Relaxed structures: PdS

In strained PdS, one S atom in 18 was replaced by P, Cl or As. All runs used one cell of 36 atoms, in which the atoms and the lattice normal to the strained plane relaxed.

PdS (P-3m1), under +2% of biaxial strain in the (0001) plane, relaxed in r2SCAN+rVV10 (VASP):
{"group": "P6_3/mmc", "cell": {"a": 3.658, "c": 5.652}, "sites": [["Pd", "2a", 0, 0, 0], ["S", "2d", "1/3", "2/3", 0.75]]}

P substituting for S in PdS (P-3m1), under +2% of biaxial strain in the (0001) plane, 1 in 18, relaxed in PBEsol (VASP):
{"group": "R3m", "cell": {"a": 10.975, "c": 16.618}, "sites": [["P", "3a", 0, 0, 0.8756], ["Pd", "9b", 0.1807, 0.0903, 0.7806], ["Pd", "9b", 0.2157, 0.1078, 0.9425], ["Pd", "9b", 0.2162, 0.1081, 0.277], ["Pd", "9b", 0.218, 0.4359, 0.2803], ["Pd", "9b", 0.2193, 0.1097, 0.4461], ["Pd", "9b", 0.2203, 0.4407, 0.7752], ["S", "3a", 0, 0, 0.1861], ["S", "3a", 0, 0, 0.5294], ["S", "9b", 0.1066, 0.5533, 0.6976], ["S", "9b", 0.107, 0.2141, 0.3605], ["S", "9b", 0.1106, 0.2213, 0.6879], ["S", "18c", 0.0035, 0.3341, 0.861]]}

Cl substituting for S in PdS (P-3m1), under +2% of biaxial strain in the (0001) plane, 1 in 18, relaxed in PBEsol (VASP):
{"group": "R3m", "cell": {"a": 10.975, "c": 16.666}, "sites": [["Cl", "3a", 0, 0, 0.8702], ["Pd", "9b", 0.2125, 0.4249, 0.6139], ["Pd", "9b", 0.2153, 0.1077, 0.6114], ["Pd", "9b", 0.2159, 0.4317, 0.4445], ["Pd", "9b", 0.2203, 0.1102, 0.111], ["Pd", "9b", 0.2212, 0.4425, 0.9422], ["Pd", "9b", 0.2218, 0.4436, 0.1093], ["S", "3a", 0, 0, 0.192], ["S", "3a", 0, 0, 0.5213], ["S", "9b", 0.1073, 0.5537, 0.6946], ["S", "9b", 0.1091, 0.2182, 0.7009], ["S", "9b", 0.1106, 0.2213, 0.3559], ["S", "18c", 0.0002, 0.3296, 0.5276]]}

As substituting for S in PdS (P-3m1), under +2% of biaxial strain in the (0001) plane, 1 in 18, relaxed in PBEsol (VASP):
{"group": "R3m", "cell": {"a": 10.975, "c": 16.647}, "sites": [["As", "3a", 0, 0, 0.8636], ["Pd", "9b", 0.2202, 0.1101, 0.2763], ["Pd", "9b", 0.2203, 0.1101, 0.612], ["Pd", "9b", 0.2204, 0.1102, 0.4441], ["Pd", "9b", 0.2205, 0.4411, 0.6112], ["Pd", "9b", 0.221, 0.1105, 0.1103], ["Pd", "9b", 0.2215, 0.4429, 0.446], ["S", "3a", 0, 0, 0.1887], ["S", "3a", 0, 0, 0.5302], ["S", "9b", 0.1087, 0.2174, 0.3582], ["S", "9b", 0.1091, 0.2182, 0.6996], ["S", "9b", 0.1111, 0.2222, 0.026], ["S", "18c", 0.0022, 0.3343, 0.1944]]}

As substituting for S in PdS (P-3m1), under +2% of biaxial strain in the (0001) plane, 1 in 18, relaxed in r2SCAN+rVV10 (VASP):
{"group": "R3m", "cell": {"a": 10.975, "c": 16.999}, "sites": [["As", "3a", 0, 0, 0.8634], ["Pd", "9b", 0.2199, 0.11, 0.4442], ["Pd", "9b", 0.22, 0.11, 0.2764], ["Pd", "9b", 0.2205, 0.1102, 0.6121], ["Pd", "9b", 0.2213, 0.1106, 0.1102], ["Pd", "9b", 0.2217, 0.1108, 0.7795], ["Pd", "9b", 0.2218, 0.4437, 0.611], ["S", "3a", 0, 0, 0.1889], ["S", "3a", 0, 0, 0.5304], ["S", "9b", 0.1086, 0.2171, 0.3583], ["S", "9b", 0.1092, 0.2183, 0.6989], ["S", "9b", 0.111, 0.222, 0.0265], ["S", "18c", 0.0016, 0.334, 0.1944]]}
